Relaxed structures from a DFT study of Ga on Si's site in HfSiO4 (I41/amd)

They can include metastable forms and reference structures, such as a clean host or a free molecule. Learned potentials proposed many of the starting structures, and made any amorphous part.

A periodic cell (GaHf16O64Si15, charge -1), relaxed in HSE06:
96
Lattice="6.5812 -6.5812 5.9708 6.5812 6.5812 5.9708 -6.5812 -6.5812 5.9708" pbc="T T T"
O -1.213 -1.626 2.656
O 1.214 -1.625 2.657
Si 0 -1.639 3.728
Hf 3.275 1.645 3.772
O 3.29 -2.856 4.15
O 3.306 -0.436 4.152
O 0.001 -2.864 4.795
O 0 -0.45 4.829
Hf 0 -4.936 5.225
Si 3.292 -1.645 5.225
O -4.487 -4.937 5.62
O 4.487 -4.936 5.62
O -2.073 -4.936 5.655
O 2.073 -4.937 5.654
O 2.091 1.645 5.72
O 4.516 1.645 5.658
O 2.081 -1.647 6.299
O 4.5 -1.632 6.298
Si -3.297 -4.936 6.722
Si 3.298 -4.936 6.722
Hf 6.582 -1.663 6.677
Hf 0 -1.65 6.704
Hf 6.582 4.952 6.678
Si 3.318 1.645 6.752
O 6.581 -6.216 6.959
O 6.582 -3.656 6.96
O 0.001 -6.145 7.124
O 0.001 -3.727 7.124
O 6.582 0.431 7.141
O 6.582 2.858 7.141
O -3.31 -6.15 7.793
O 3.311 -6.15 7.793
O -3.312 -3.723 7.794
O 3.311 -3.723 7.793
O 3.324 0.427 7.82
O 3.324 2.862 7.82
Hf -3.3 -8.217 8.21
Hf 3.301 -8.217 8.211
Si 0 -4.936 8.209
Ga 6.582 -4.936 8.21
Hf 3.3 -1.655 8.21
Si 6.582 1.645 8.211
O -1.218 -8.194 8.6
O 1.218 -8.194 8.6
O -1.217 -1.679 8.601
O 1.218 -1.679 8.601
O 5.368 -1.666 8.627
O 7.795 -1.666 8.627
O -1.213 -4.936 9.279
O 1.214 -4.936 9.279
O 5.373 1.645 9.296
O 7.79 1.645 9.296
O 5.301 -4.936 9.461
O 7.862 -4.938 9.461
Si 0 -8.2 9.668
Hf 3.308 -4.937 9.743
Si 0 -1.672 9.669
Si 6.582 -1.653 9.698
Hf 3.295 1.645 9.717
Hf 9.868 1.645 9.715
O 3.292 -9.437 10.121
O 3.277 -7.017 10.122
O 3.276 -2.856 10.122
O 9.886 -2.855 10.122
O 3.292 -0.435 10.121
O 9.872 -0.436 10.121
O 0 -9.427 10.699
O 0 -0.445 10.7
O 0 -7.002 10.761
O 0 -2.871 10.762
O 6.582 -2.842 10.8
O 6.581 -0.429 10.766
Hf 0.001 -11.517 11.183
Si 3.29 -8.226 11.196
Hf 0.001 -4.937 11.195
Hf 6.581 -4.937 11.208
Si 3.29 -1.647 11.195
Si 9.873 -1.647 11.196
O 2.065 -4.937 11.629
O 4.491 -4.936 11.691
O 2.081 -8.212 12.268
O 4.501 -8.228 12.27
O 2.081 -1.66 12.269
O 11.082 -1.66 12.269
O 4.501 -1.645 12.269
O 8.662 -1.645 12.27
Si 3.264 -4.937 12.723
Hf 6.581 -1.642 12.675
O 6.582 -6.16 13.12
O 6.582 -3.712 13.12
O 3.257 -6.154 13.791
O 3.257 -3.719 13.79
Hf 3.281 -8.237 14.18
Si 6.582 -4.936 14.181
O 5.358 -4.936 15.241
O 7.806 -4.936 15.241

A periodic cell (GaHf16O64Si15, charge -3), relaxed in HSE06:
96
Lattice="6.5812 -6.5812 5.9708 6.5812 6.5812 5.9708 -6.5812 -6.5812 5.9708" pbc="T T T"
O -1.221 -1.581 2.654
O 1.211 -1.65 2.658
Si -0.003 -1.639 3.722
Hf 3.119 1.646 3.739
O 3.277 -2.832 4.128
O 3.301 -0.429 4.152
O 0.003 -2.871 4.79
O -0.003 -0.473 4.837
Si 3.285 -1.643 5.22
Hf 0.132 -4.936 5.263
O 4.523 -4.936 5.408
O -4.42 -4.936 5.568
O -2.018 -4.936 5.669
O 2.2 -4.936 5.683
O 2.105 1.645 5.728
O 4.527 1.645 5.675
O 4.493 -1.686 6.298
O 2.072 -1.614 6.286
Si -3.269 -4.936 6.71
Hf 6.589 -1.703 6.675
Hf 0.005 -1.641 6.701
Hf 6.589 4.995 6.674
Si 3.584 -4.936 6.83
Si 3.332 1.645 6.755
O 6.725 -6.214 6.946
O 6.726 -3.657 6.946
O 0.024 -6.148 7.138
O 0.024 -3.724 7.138
O 6.585 0.426 7.153
O 6.585 2.865 7.153
O -3.314 -6.157 7.772
O 3.063 -6.196 7.836
O -3.314 -3.715 7.771
O 3.062 -3.675 7.836
O 3.341 0.423 7.817
O 3.341 2.868 7.817
Ga 5.711 -4.935 7.86
Hf -3.311 -8.214 8.214
Hf 3.272 -8.187 8.214
Si -0.021 -4.936 8.225
Hf 3.272 -1.684 8.215
Si 6.592 1.646 8.216
O -1.228 -8.189 8.596
O 1.202 -8.218 8.606
O -1.228 -1.683 8.596
O 1.202 -1.654 8.606
O 5.361 -1.71 8.624
O 7.793 -1.641 8.628
O -1.252 -4.936 9.266
O 1.151 -4.936 9.341
O 5.39 1.646 9.3
O 7.798 1.646 9.31
O 7.788 -4.935 9.432
O 5.258 -4.938 9.605
Si -0.016 -8.2 9.665
Si -0.016 -1.672 9.665
Si 6.578 -1.651 9.693
Hf 3.344 1.645 9.706
Hf 9.885 1.645 9.722
Hf 3.24 -4.936 9.779
O 3.308 -9.434 10.123
O 9.882 -2.861 10.123
O 9.858 -0.458 10.099
O 3.308 -0.438 10.123
O 3.264 -7.017 10.15
O 3.265 -2.855 10.151
O -0.003 -9.435 10.677
O -0.003 -0.437 10.677
O -0.018 -7.011 10.766
O -0.018 -2.86 10.765
O 6.577 -2.818 10.807
O 6.584 -0.42 10.761
Hf 0.069 -11.517 11.143
Hf 6.617 -4.936 11.132
Si 3.295 -8.232 11.204
Hf -0.042 -4.936 11.198
Si 3.295 -1.639 11.204
Si 9.867 -1.647 11.191
O 2.047 -4.936 11.643
O 4.491 -4.935 11.753
O 2.084 -8.212 12.268
O 4.506 -8.234 12.273
O 2.084 -1.659 12.267
O 8.653 -1.677 12.257
O 4.506 -1.637 12.273
O 11.074 -1.604 12.268
Si 3.252 -4.936 12.739
Hf 6.586 -1.65 12.671
O 6.631 -6.173 13.099
O 6.631 -3.698 13.1
O 3.225 -6.166 13.789
O 3.224 -3.706 13.789
Si 6.617 -4.936 14.137
Hf 3.27 -8.239 14.186
O 5.377 -4.935 15.151
O 7.835 -4.936 15.219

A periodic cell (GaHf16O64Si15, net moment 1 μB), relaxed in HSE06:
96
Lattice="6.5812 -6.5812 5.9708 6.5812 6.5812 5.9708 -6.5812 -6.5812 5.9708" pbc="T T T"
O -1.205 -1.629 2.639
O 1.206 -1.628 2.64
Si 0.001 -1.635 3.728
Hf 3.288 1.641 3.775
O 3.305 -2.869 4.157
O 3.298 -0.445 4.15
O 0.001 -2.863 4.79
O 0.001 -0.447 4.828
Hf 0.001 -4.93 5.232
Si 3.291 -1.652 5.228
O -2.093 -4.932 5.646
O 2.095 -4.932 5.646
O -4.53 -4.991 5.659
O 4.532 -4.991 5.659
O 2.094 1.641 5.718
O 4.524 1.64 5.657
O 2.081 -1.654 6.305
O 4.505 -1.631 6.295
Si -3.304 -4.945 6.728
Si 3.305 -4.945 6.728
Hf 0.001 -1.648 6.71
Hf 6.582 -1.634 6.669
Si 3.321 1.642 6.75
Hf 6.582 4.823 6.683
O 6.582 -3.647 6.908
O 6.582 -6.2 7.05
O 0.001 -6.137 7.113
O 0.001 -3.722 7.123
O 6.582 0.422 7.14
O 6.582 2.828 7.142
O -3.31 -6.156 7.801
O 3.311 -6.155 7.801
O -3.32 -3.727 7.794
O 3.321 -3.727 7.794
O 3.327 0.428 7.823
O 3.338 2.861 7.817
Hf -3.29 -8.221 8.214
Hf 3.292 -8.221 8.215
Si 0.001 -4.933 8.202
Hf 3.297 -1.658 8.211
Si 6.582 1.616 8.224
Ga 6.582 -4.751 8.268
O -1.216 -8.181 8.587
O 1.218 -8.181 8.587
O -1.214 -1.658 8.616
O 1.215 -1.658 8.616
O 5.371 -1.677 8.621
O 7.793 -1.677 8.622
O -1.21 -4.938 9.277
O 1.212 -4.938 9.277
O 5.373 1.637 9.299
O 7.791 1.637 9.3
O 5.296 -4.935 9.461
O 7.868 -4.935 9.461
Si 0.001 -8.184 9.648
Hf 3.295 -4.941 9.746
Si 0.001 -1.645 9.687
Si 6.582 -1.648 9.697
Hf 3.304 1.635 9.711
Hf 9.861 1.635 9.71
O 3.278 -9.45 10.127
O 3.285 -7.026 10.121
O 3.263 -2.858 10.126
O 9.901 -2.858 10.126
O 3.294 -0.436 10.12
O 9.871 -0.436 10.12
O 0.001 -9.416 10.671
O 0.001 -7 10.756
O 0.001 -2.871 10.767
O 6.582 -2.845 10.791
O 0.001 -0.437 10.754
O 6.582 -0.425 10.765
Hf 0.001 -11.461 11.114
Si 3.292 -8.233 11.198
Hf 0.001 -4.954 11.175
Hf 6.582 -4.942 11.22
Si 3.283 -1.646 11.195
Si 9.881 -1.646 11.195
O 2.059 -4.942 11.628
O 4.489 -4.94 11.689
O 2.078 -8.212 12.266
O 4.502 -8.235 12.275
O 4.492 -1.65 12.27
O 8.672 -1.65 12.27
O 2.064 -1.638 12.268
O 11.1 -1.638 12.268
Si 3.261 -4.94 12.721
Hf 6.582 -1.635 12.66
O 6.582 -6.155 13.116
O 6.582 -3.706 13.11
O 3.256 -6.153 13.794
O 3.245 -3.721 13.788
Hf 3.286 -8.239 14.181
Si 6.582 -4.928 14.165
O 5.362 -4.924 15.236
O 7.802 -4.924 15.236

A periodic cell (GaHf16O64Si15, charge +1), relaxed in HSE06:
96
Lattice="6.5812 -6.5812 5.9708 6.5812 6.5812 5.9708 -6.5812 -6.5812 5.9708" pbc="T T T"
O -1.246 -1.771 2.714
O 1.178 -1.589 2.661
Si -0.018 -1.65 3.767
Hf 3.392 1.631 3.812
O 3.269 -2.861 4.118
O 3.295 -0.44 4.168
O 0.029 -2.87 4.832
O -0.007 -0.451 4.864
Hf 0.006 -4.931 5.223
Si 3.273 -1.663 5.224
O -2.119 -4.932 5.646
O 2.071 -4.913 5.616
O 4.489 -4.95 5.577
O 4.577 1.648 5.678
O -4.608 -5.024 5.76
O 2.154 1.624 5.767
O 2.078 -1.669 6.331
O 4.498 -1.64 6.277
Hf 6.569 -1.548 6.637
Si -3.314 -4.957 6.743
Si 3.294 -4.955 6.678
Hf 0 -1.648 6.752
Si 3.388 1.63 6.784
Hf 6.531 4.906 6.803
O 6.536 -3.577 6.862
O 0 -6.128 7.106
O 0.007 -3.707 7.141
O 6.617 0.478 7.126
O 6.604 2.883 7.143
O 6.024 -6.092 7.623
O 3.183 -6.18 7.737
O -3.271 -6.155 7.83
O 3.349 -3.758 7.783
O -3.364 -3.733 7.811
O 3.372 0.416 7.849
O 3.355 2.844 7.847
Hf 3.268 -8.251 8.211
Hf -3.304 -8.23 8.2
Si 0.024 -4.926 8.195
Ga 6.99 -4.562 8.188
Hf 3.29 -1.66 8.217
Si 6.594 1.665 8.221
O 1.201 -8.16 8.565
O -1.229 -8.146 8.566
O 7.785 -1.722 8.608
O 5.364 -1.625 8.589
O -1.206 -1.577 8.67
O 1.207 -1.585 8.685
O 5.421 -5.459 8.863
O -1.162 -4.902 9.292
O 1.243 -4.917 9.271
O 5.389 1.645 9.307
O 7.812 1.651 9.277
Si -0.013 -8.126 9.628
Hf 3.273 -4.989 9.621
O 7.945 -4.959 9.552
Si 6.562 -1.668 9.676
Hf 3.314 1.624 9.729
Hf 9.869 1.645 9.659
Si -0.005 -1.557 9.773
O 3.293 -7.042 10.091
O 3.292 -2.888 10.097
O 9.93 -2.861 10.122
O 3.267 -0.45 10.137
O 9.842 -0.434 10.106
O 3.22 -9.472 10.154
O -0.017 -9.362 10.644
O 0.004 -6.942 10.738
O 6.498 -2.944 10.681
O -0.005 -2.804 10.816
O 6.589 -0.467 10.768
O -0.029 -0.366 10.92
Hf -0.045 -11.374 11.089
Si 3.286 -8.238 11.198
Hf 0.061 -4.881 11.194
Si 3.257 -1.678 11.193
Si 9.865 -1.649 11.19
Hf 6.717 -4.982 11.282
O 4.571 -4.962 11.475
O 2.132 -4.941 11.573
O 8.633 -1.71 12.236
O 4.504 -8.26 12.28
O 2.073 -8.175 12.266
O 4.483 -1.665 12.251
O 2.046 -1.646 12.289
O 11.061 -1.641 12.298
Si 3.378 -4.943 12.617
Hf 6.56 -1.628 12.653
O 6.62 -6.137 13.129
O 6.613 -3.706 13.089
O 3.357 -6.145 13.719
O 3.349 -3.729 13.703
Hf 3.295 -8.222 14.176
Si 6.615 -4.905 14.175
O 5.382 -4.898 15.221
O 7.814 -4.91 15.265

A periodic cell (GaHf16O64Si15, charge +1), relaxed in DD-RSH-CAM:
96
Lattice="6.5812 -6.5812 5.9708 6.5812 6.5812 5.9708 -6.5812 -6.5812 5.9708" pbc="T T T"
O -1.237 -1.767 2.71
O 1.17 -1.599 2.657
Si -0.017 -1.648 3.762
Hf 3.383 1.635 3.812
O 3.272 -2.85 4.12
O 3.294 -0.446 4.17
O 0.026 -2.859 4.828
O -0.003 -0.456 4.856
Hf 0.01 -4.93 5.225
Si 3.276 -1.661 5.223
O -2.127 -4.932 5.646
O 2.081 -4.914 5.619
O 4.486 -4.944 5.588
O -4.592 -5.018 5.749
O 4.567 1.647 5.681
O 2.16 1.622 5.772
O 2.087 -1.666 6.327
O 4.492 -1.641 6.275
Hf 6.571 -1.557 6.636
Si -3.316 -4.955 6.74
Si 3.294 -4.954 6.683
Hf 0.003 -1.646 6.753
Si 3.386 1.63 6.786
Hf 6.529 4.889 6.792
O 6.572 -3.587 6.855
O -0.003 -6.117 7.108
O 0.005 -3.713 7.14
O 6.613 0.481 7.127
O 6.601 2.868 7.146
O 6.026 -6.088 7.642
O 3.185 -6.172 7.739
O -3.282 -6.146 7.825
O 3.34 -3.765 7.785
O -3.357 -3.738 7.804
O 3.373 0.425 7.848
O 3.357 2.835 7.846
Hf -3.3 -8.227 8.197
Hf 3.268 -8.249 8.207
Si 0.017 -4.923 8.194
Ga 6.965 -4.57 8.198
Hf 3.291 -1.658 8.22
Si 6.596 1.657 8.222
O 1.192 -8.16 8.568
O -1.219 -8.146 8.567
O 7.78 -1.714 8.613
O 5.372 -1.637 8.594
O -1.198 -1.584 8.668
O 1.199 -1.593 8.684
O 5.42 -5.454 8.85
O -1.16 -4.906 9.289
O 1.228 -4.92 9.268
O 5.402 1.642 9.307
O 7.806 1.65 9.277
Si -0.013 -8.13 9.627
Hf 3.256 -4.989 9.625
O 7.934 -4.928 9.559
Si 6.564 -1.668 9.677
Hf 3.316 1.623 9.728
Hf 9.872 1.645 9.664
Si -0.005 -1.564 9.769
O 3.292 -7.049 10.092
O 3.288 -2.878 10.101
O 9.928 -2.853 10.126
O 3.272 -0.458 10.138
O 9.848 -0.44 10.11
O 3.231 -9.461 10.154
O -0.019 -9.357 10.64
O 0.004 -6.952 10.734
O 6.504 -2.931 10.688
O -0.006 -2.802 10.814
O 6.587 -0.475 10.767
O -0.026 -0.379 10.907
Hf -0.039 -11.373 11.083
Si 3.288 -8.236 11.197
Hf 0.054 -4.887 11.191
Si 3.259 -1.677 11.194
Si 9.867 -1.648 11.19
Hf 6.72 -4.977 11.292
O 4.558 -4.961 11.486
O 2.135 -4.944 11.575
O 8.643 -1.702 12.235
O 4.497 -8.254 12.277
O 2.084 -8.176 12.262
O 2.057 -1.651 12.287
O 4.477 -1.662 12.25
O 11.055 -1.644 12.296
Si 3.371 -4.942 12.621
Hf 6.562 -1.625 12.652
O 6.622 -6.127 13.13
O 6.615 -3.714 13.092
O 3.351 -6.136 13.72
O 3.341 -3.738 13.705
Hf 3.296 -8.223 14.18
Si 6.616 -4.905 14.175
O 5.393 -4.896 15.221
O 7.805 -4.906 15.262

A periodic cell (GaHf16O64Si15, charge -1), relaxed in DD-RSH-CAM:
96
Lattice="6.5812 -6.5812 5.9708 6.5812 6.5812 5.9708 -6.5812 -6.5812 5.9708" pbc="T T T"
O -1.206 -1.627 2.658
O 1.207 -1.626 2.658
Si 0 -1.641 3.727
Hf 3.273 1.645 3.775
O 3.29 -2.848 4.152
O 3.304 -0.443 4.154
O 0.001 -2.857 4.794
O 0 -0.459 4.827
Hf 0 -4.936 5.225
Si 3.292 -1.645 5.225
O -4.478 -4.937 5.623
O 4.478 -4.936 5.623
O -2.079 -4.936 5.656
O 2.08 -4.937 5.655
O 2.1 1.645 5.723
O 4.509 1.645 5.662
O 2.088 -1.647 6.297
O 4.493 -1.633 6.296
Si -3.295 -4.936 6.722
Si 3.296 -4.936 6.722
Hf 6.582 -1.665 6.674
Hf 0 -1.649 6.703
Hf 6.582 4.954 6.675
Si 3.318 1.645 6.753
O 6.581 -6.213 6.956
O 6.582 -3.66 6.957
O 0.001 -6.138 7.126
O 0.001 -3.735 7.126
O 6.582 0.439 7.142
O 6.582 2.85 7.141
O -3.309 -6.143 7.791
O 3.31 -6.143 7.791
O -3.31 -3.73 7.792
O 3.31 -3.73 7.791
O 3.324 0.435 7.82
O 3.324 2.855 7.819
Hf -3.3 -8.217 8.21
Hf 3.301 -8.217 8.211
Si 0 -4.936 8.209
Ga 6.582 -4.936 8.21
Hf 3.3 -1.655 8.21
Si 6.582 1.645 8.211
O -1.21 -8.194 8.6
O 1.211 -8.194 8.6
O -1.209 -1.679 8.601
O 1.21 -1.679 8.601
O 5.375 -1.665 8.629
O 7.788 -1.665 8.629
O -1.205 -4.936 9.279
O 1.206 -4.936 9.279
O 5.38 1.645 9.294
O 7.783 1.645 9.294
O 5.305 -4.936 9.464
O 7.858 -4.938 9.465
Si 0 -8.2 9.666
Hf 3.309 -4.937 9.746
Si 0 -1.673 9.668
Si 6.582 -1.651 9.698
Hf 3.295 1.645 9.717
Hf 9.869 1.645 9.716
O 3.292 -9.43 10.123
O 3.279 -7.024 10.124
O 3.278 -2.849 10.124
O 9.885 -2.848 10.124
O 3.292 -0.443 10.123
O 9.872 -0.443 10.123
O 0 -9.418 10.697
O 0 -0.455 10.698
O 0 -7.008 10.758
O 0 -2.864 10.759
O 6.582 -2.833 10.797
O 6.582 -0.435 10.765
Hf 0.001 -11.516 11.183
Si 3.29 -8.226 11.195
Hf 0.001 -4.937 11.195
Hf 6.581 -4.937 11.208
Si 3.29 -1.647 11.195
Si 9.873 -1.647 11.196
O 2.072 -4.936 11.632
O 4.482 -4.936 11.694
O 2.088 -8.214 12.266
O 4.494 -8.228 12.268
O 2.088 -1.658 12.267
O 11.075 -1.658 12.267
O 4.494 -1.645 12.268
O 8.67 -1.645 12.268
Si 3.264 -4.937 12.724
Hf 6.581 -1.642 12.675
O 6.582 -6.153 13.121
O 6.582 -3.72 13.121
O 3.258 -6.147 13.79
O 3.258 -3.726 13.79
Hf 3.281 -8.237 14.18
Si 6.582 -4.936 14.181
O 5.365 -4.936 15.241
O 7.798 -4.936 15.24

A periodic cell (GaHf16O64Si15, charge -3), relaxed in DD-RSH-CAM:
96
Lattice="6.5812 -6.5812 5.9708 6.5812 6.5812 5.9708 -6.5812 -6.5812 5.9708" pbc="T T T"
O -1.213 -1.585 2.658
O 1.204 -1.647 2.66
Si -0.002 -1.64 3.722
Hf 3.123 1.645 3.738
O 3.277 -2.823 4.13
O 3.3 -0.437 4.156
O 0.006 -2.864 4.787
O -0.003 -0.481 4.835
Si 3.284 -1.643 5.221
Hf 0.129 -4.936 5.267
O 4.515 -4.936 5.406
O -4.418 -4.936 5.572
O -2.029 -4.936 5.671
O 2.207 -4.936 5.686
O 2.118 1.645 5.733
O 4.522 1.645 5.678
O 4.484 -1.681 6.294
O 2.079 -1.613 6.285
Si -3.272 -4.936 6.71
Hf 6.589 -1.706 6.673
Hf 0.004 -1.643 6.697
Hf 6.589 4.997 6.673
Si 3.586 -4.936 6.831
Si 3.335 1.645 6.758
O 6.705 -6.211 6.934
O 6.706 -3.66 6.934
O 0.025 -6.139 7.14
O 0.025 -3.733 7.14
O 6.586 0.435 7.153
O 6.586 2.856 7.153
O 3.072 -6.192 7.836
O -3.313 -6.15 7.769
O -3.313 -3.722 7.769
O 3.071 -3.68 7.836
O 3.341 0.433 7.82
O 3.341 2.858 7.82
Ga 5.714 -4.935 7.861
Hf -3.313 -8.21 8.215
Hf 3.273 -8.183 8.217
Si -0.015 -4.936 8.226
Hf 3.273 -1.689 8.216
Si 6.592 1.646 8.215
O -1.22 -8.189 8.595
O 1.193 -8.214 8.604
O -1.22 -1.683 8.595
O 1.193 -1.657 8.604
O 5.368 -1.706 8.628
O 7.785 -1.643 8.631
O -1.238 -4.936 9.266
O 1.149 -4.936 9.34
O 5.397 1.646 9.297
O 7.788 1.645 9.31
O 7.789 -4.935 9.441
O 5.266 -4.937 9.606
Si -0.016 -8.198 9.662
Si -0.016 -1.674 9.662
Si 6.579 -1.651 9.693
Hf 3.344 1.646 9.714
Hf 9.883 1.646 9.731
Hf 3.245 -4.936 9.782
O 3.305 -9.426 10.126
O 9.881 -2.854 10.126
O 9.858 -0.467 10.1
O 3.305 -0.446 10.126
O 3.264 -7.024 10.155
O 3.264 -2.847 10.155
O -0.001 -9.424 10.67
O -0.001 -0.447 10.67
O -0.018 -7.019 10.763
O -0.018 -2.852 10.763
O 6.578 -2.809 10.806
O 6.587 -0.427 10.758
Hf 0.062 -11.517 11.144
Hf 6.618 -4.936 11.123
Si 3.295 -8.233 11.205
Hf -0.038 -4.936 11.195
Si 3.295 -1.639 11.205
Si 9.865 -1.647 11.191
O 2.055 -4.936 11.648
O 4.478 -4.936 11.755
O 2.091 -8.213 12.266
O 4.498 -8.233 12.271
O 2.092 -1.658 12.266
O 8.66 -1.677 12.256
O 4.497 -1.638 12.271
O 11.066 -1.609 12.265
Si 3.251 -4.936 12.743
Hf 6.585 -1.648 12.668
O 6.628 -6.163 13.097
O 6.628 -3.709 13.097
O 3.227 -6.157 13.792
O 3.227 -3.714 13.792
Si 6.616 -4.936 14.135
Hf 3.268 -8.242 14.185
O 5.389 -4.935 15.152
O 7.824 -4.936 15.216

A periodic cell (GaHf16O64Si15, net moment 1 μB), relaxed in DD-RSH-CAM:
96
Lattice="6.5812 -6.5812 5.9708 6.5812 6.5812 5.9708 -6.5812 -6.5812 5.9708" pbc="T T T"
O -1.198 -1.638 2.641
O 1.199 -1.638 2.641
Si 0.001 -1.64 3.727
Hf 3.285 1.642 3.778
O 3.304 -2.86 4.158
O 3.297 -0.452 4.151
O 0.001 -2.858 4.79
O 0.001 -0.458 4.823
Hf 0.001 -4.93 5.234
Si 3.291 -1.651 5.227
O -2.102 -4.932 5.648
O 2.103 -4.933 5.647
O -4.524 -4.986 5.658
O 4.526 -4.986 5.658
O 2.105 1.641 5.722
O 4.518 1.639 5.661
O 2.089 -1.653 6.303
O 4.498 -1.632 6.293
Si -3.307 -4.943 6.726
Si 3.309 -4.943 6.726
Hf 0.001 -1.648 6.711
Hf 6.582 -1.635 6.666
Hf 6.582 4.804 6.682
Si 3.322 1.641 6.752
O 6.582 -3.647 6.904
O 6.582 -6.199 7.064
O 0.001 -6.13 7.115
O 0.001 -3.729 7.125
O 6.582 0.426 7.14
O 6.582 2.814 7.142
O -3.317 -6.148 7.797
O 3.318 -6.147 7.797
O -3.32 -3.733 7.791
O 3.321 -3.733 7.791
O 3.327 0.435 7.824
O 3.337 2.852 7.818
Hf -3.292 -8.221 8.213
Hf 3.294 -8.221 8.213
Si 0.001 -4.933 8.203
Hf 3.296 -1.658 8.212
Si 6.582 1.611 8.224
Ga 6.582 -4.73 8.278
O -1.209 -8.181 8.586
O 1.211 -8.181 8.586
O -1.206 -1.657 8.618
O 1.208 -1.657 8.618
O 5.378 -1.675 8.624
O 7.786 -1.675 8.624
O -1.202 -4.94 9.275
O 1.204 -4.94 9.275
O 5.38 1.634 9.297
O 7.784 1.634 9.297
O 5.299 -4.925 9.467
O 7.865 -4.925 9.467
Si 0.001 -8.182 9.644
Hf 3.298 -4.939 9.749
Si 0.001 -1.644 9.689
Si 6.582 -1.644 9.697
Hf 3.304 1.635 9.712
Hf 9.86 1.635 9.712
O 3.279 -9.441 10.128
O 3.286 -7.033 10.122
O 3.264 -2.851 10.127
O 9.901 -2.851 10.128
O 3.292 -0.443 10.122
O 9.872 -0.444 10.122
O 0.001 -9.407 10.665
O 0.001 -7.008 10.752
O 0.001 -2.867 10.764
O 6.582 -2.834 10.788
O 0.001 -0.446 10.757
O 6.582 -0.431 10.765
Hf 0.001 -11.451 11.104
Si 3.292 -8.232 11.198
Hf 0.001 -4.96 11.171
Hf 6.582 -4.943 11.223
Si 3.281 -1.646 11.195
Si 9.883 -1.646 11.195
O 2.065 -4.942 11.632
O 4.478 -4.941 11.693
O 2.085 -8.213 12.263
O 4.494 -8.235 12.274
O 2.069 -1.644 12.266
O 4.482 -1.649 12.268
O 8.682 -1.649 12.268
O 11.096 -1.644 12.266
Si 3.26 -4.94 12.723
Hf 6.582 -1.634 12.659
O 6.582 -6.148 13.114
O 6.582 -3.713 13.108
O 3.256 -6.146 13.794
O 3.245 -3.729 13.789
Hf 3.287 -8.239 14.182
Si 6.582 -4.928 14.16
O 5.372 -4.921 15.232
O 7.792 -4.922 15.232
